Relaxed structures: Sc6Zn5Si

In Sc6Zn5Si, a fraction x of the Sc atoms was replaced by Lu. Every composition used one cell of 12 atoms with 6 of these sites, and the atoms and the lattice relaxed.

Lu2Sc4Zn5Si (C2/m), relaxed in PBEsol (GPAW):
{"group": "C2/m", "cell": {"a": 14.18, "b": 4.703, "c": 6.648, "beta": 90.17}, "sites": [["Lu", "4i", 0.1659, 0.5, 0.7516], ["Sc", "4i", 0.002, 0, 0.2563], ["Sc", "4i", 0.1638, 0.5, 0.2515], ["Si", "2d", 0, 0.5, 0.5], ["Zn", "2b", 0, 0.5, 0], ["Zn", "4i", 0.163, 0, 0.0034], ["Zn", "4i", 0.173, 0, 0.4982]]}

Lu4Sc2Zn5Si (Cm), relaxed in PBEsol (GPAW):
{"group": "Cm", "cell": {"a": 14.363, "b": 4.766, "c": 6.731, "beta": 90.05}, "sites": [["Lu", "2a", 0.001, 0, 0.2556], ["Lu", "2a", 0.1642, 0.5, 0.7508], ["Lu", "2a", 0.3337, 0, 0.2495], ["Lu", "2a", 0.3372, 0, 0.749], ["Sc", "2a", 0.1655, 0.5, 0.2509], ["Sc", "2a", 0.4991, 0.5, 0.7445], ["Si", "2a", 0.0022, 0.5, 0.5008], ["Zn", "2a", 0.0023, 0.5, 0.0004], ["Zn", "2a", 0.1643, 0, 0.0017], ["Zn", "2a", 0.1731, 0, 0.4982], ["Zn", "2a", 0.3239, 0.5, 0.4987], ["Zn", "2a", 0.3336, 0.5, 0.9999]]}

Lu5ScZn5Si (Cmm2), relaxed in PBEsol (GPAW):
{"group": "Cmm2", "cell": {"a": 4.795, "b": 14.453, "c": 6.773}, "sites": [["Lu", "2a", 0, 0, 0.2559], ["Lu", "4e", 0, 0.3343, 0.2502], ["Lu", "4e", 0, 0.3359, 0.7502], ["Sc", "2a", 0, 0, 0.7436], ["Si", "2b", 0, 0.5, 0.5048], ["Zn", "2b", 0, 0.5, 0.9958], ["Zn", "4e", 0, 0.1636, 0.9953], ["Zn", "4e", 0, 0.1733, 0.5042]]}

Lu6Zn5Si (Cmmm), relaxed in PBEsol (GPAW):
{"group": "Cmmm", "cell": {"a": 4.828, "b": 14.541, "c": 6.808}, "sites": [["Lu", "4k", 0, 0, 0.2551], ["Lu", "8n", 0, 0.3353, 0.2503], ["Si", "2c", 0, 0.5, 0.5], ["Zn", "2b", 0, 0.5, 0], ["Zn", "4i", 0, 0.1665, 0], ["Zn", "4j", 0, 0.1754, 0.5]]}
